Tetragonal BaEu3Ti4O10 from first principles

BaEu3Ti4O10 was derived from Ba2Ti2O5 (P4/mmm) by replacing 75% of the Ba by Eu in an ordered pattern.

The geometry is from PBEsol (420 eV cutoff) under symmetry constraints. Single-point runs followed with the hybrid HSE06. Values from the machine-learned potential MACE-MPA-0 follow a separate relaxation.

Computing times, on virtual CPUs of a shared AMD EPYC server
Method | k-points | One run
PBEsol | 6×6×6 | 2.1 min on 1 CPU
r2SCAN | 6×6×6 | 77 s on 2 CPUs
HSE06 | 6×6×6 | 2 min on 16 CPUs
HSEsol | 6×6×6 | 1.8 min on 16 CPUs
MACE-MPA-0 | n/a | under 1 s on 1 CPU
One run is the wall time to compute the 18-atom cell from scratch, at fixed geometry with those k-points, plus any analysis of its bands, orbitals and charges, which differs between methods.

PBEsol: Without U the 4f levels lie too near the Fermi level. HSE06: An open 4f shell can settle in one of several states, which need not be the lowest. HSE06 tends to make a metal's bands too wide and its moments too large, so a GGA is often nearer to measurement. Bulk BaEu3Ti4O10 was computed with parallel spins. At its relaxed geometry under PBEsol, the lower of two antiparallel starts ends within 15 meV per magnetic atom, so the true order is left open.

data_BaEu3Ti4O10
_symmetry_space_group_name_H-M 'I4/mmm'
_symmetry_Int_Tables_number 139
_cell_length_a 5.531
_cell_length_b 5.531
_cell_length_c 15.252
_cell_angle_alpha 90
_cell_angle_beta 90
_cell_angle_gamma 90
loop_
_atom_site_label
_atom_site_fract_x
_atom_site_fract_y
_atom_site_fract_z
O1 0 0.5 0.25
O2 0.2437 0.2437 0.1195
Ti1 0 0.5 0.1245
Eu1 0 0 0.2412
Eu2 0 0 0
Ba1 0 0 0.5

Property | Method and value
Formation energy (eV/atom) | PBEsol gives −2.996, MACE-MPA-0 gives −3.002
Spin moment per atom (μB) | PBEsol gives 1.13, HSE06 gives 1.18
Volume per atom (Å³) | PBEsol gives 12.96, MACE-MPA-0 gives 13.88
Bulk modulus (GPa) | MACE-MPA-0 gives 128

It has no band gap in PBEsol, and the states at the Fermi level are mainly Eu f and Ti d. It has none in HSE06 or HSEsol either.

At 0 K, MACE-MPA-0 finds no imaginary vibration in a supercell of 72 atoms. Its PBEsol energy of mixing from Ba2Ti2O5 and Eu2Ti2O5 in the P4/mmm structure is +33 meV/atom.